Cs2Ca2AsBi (P4mm)

Cs2Ca2AsBi was derived from Cs2Ca2AsSb (P4mm) by replacing Sb by Bi.

How was it computed?
r2SCAN: meta-GGA DFT (VASP), gave the structure
PBEsol: plane-wave DFT (VASP), relaxed for itself

Computing times, on virtual CPUs of a shared Intel Xeon server
Method | k-points | One run
r2SCAN (VASP) | 5×5×3 | not given
PBEsol (VASP) | 5×5×3 | not given
SCAN (GPAW) | 5×5×3 | 3.6 min on 2 CPUs
mBEEF (VASP) | 5×5×3 | not given
DD-r2SCANH (VASP) | 3×3×2 | not given
HSE06 (VASP) | 3×3×2 | not given
One run is the wall time to compute the 6-atom cell from scratch, at fixed geometry with those k-points, plus any analysis of its bands, orbitals and charges, which differs between methods. One run of DD-r2SCANH (VASP) leaves out the run for its permittivity.

Spin-orbit coupling is left out of the properties listed below, though the crystal holds Bi. For the thermal conductivity, force constants were fitted to randomly displaced supercells, with k-meshes of their own, for the phonons' Boltzmann equation with three-phonon, four-phonon and isotope scattering. The crystal is perfect, ordered and at its 0 K volume, and conduction and scattering by electrons are left out. With r2SCAN or PBEsol, half of about 90 measured crystals came within a fifth and nine in ten within a factor of 2, not counting the softest and most anharmonic, for which no value is given. Heat that tunnels between modes is added, by Wigner's formula. Where no program gave Born charges under r2SCAN, PBEsol's were used, which in eleven tests changed a value by up to 4%. A random alloy can conduct several times less than an ordered one, and tens of times less if its masses differ widely. A learned potential lacks long-range dipole forces, and is typically 10 to 25% from DFT.

Where are the atoms?
data_Cs2Ca2AsBi
_symmetry_space_group_name_H-M 'P4mm'
_symmetry_Int_Tables_number 99
_cell_length_a 5.346
_cell_length_b 5.346
_cell_length_c 8.692
_cell_angle_alpha 90
_cell_angle_beta 90
_cell_angle_gamma 90
loop_
_atom_site_label
_atom_site_fract_x
_atom_site_fract_y
_atom_site_fract_z
Ca1 0 0.5 0.6502
As1 0.5 0.5 0.8093
Bi1 0 0 0.4456
Cs1 0 0 0.0009
Cs2 0.5 0.5 0.2633

What does the calculation predict?
Method | Band gap (eV) | Formation energy (eV/atom) | Volume per atom (Å³) | Mean lattice thermal conductivity at 300 K (W/(m K))
r2SCAN | 1.64 | −0.979 | 41.40 | 1.11
PBEsol | 1.22 | −0.806 | 39.75 | n/a

In r2SCAN the gap is nearly direct; the valence edge is mainly Bi p; the conduction edge is mainly Bi s, Cs s and As s. The hybrid DD-r2SCANH in the program VASP disagrees on the band gap, giving 2.22 eV.

What is known of its stability?
At 0 K, r2SCAN finds no imaginary vibration at the zone centre.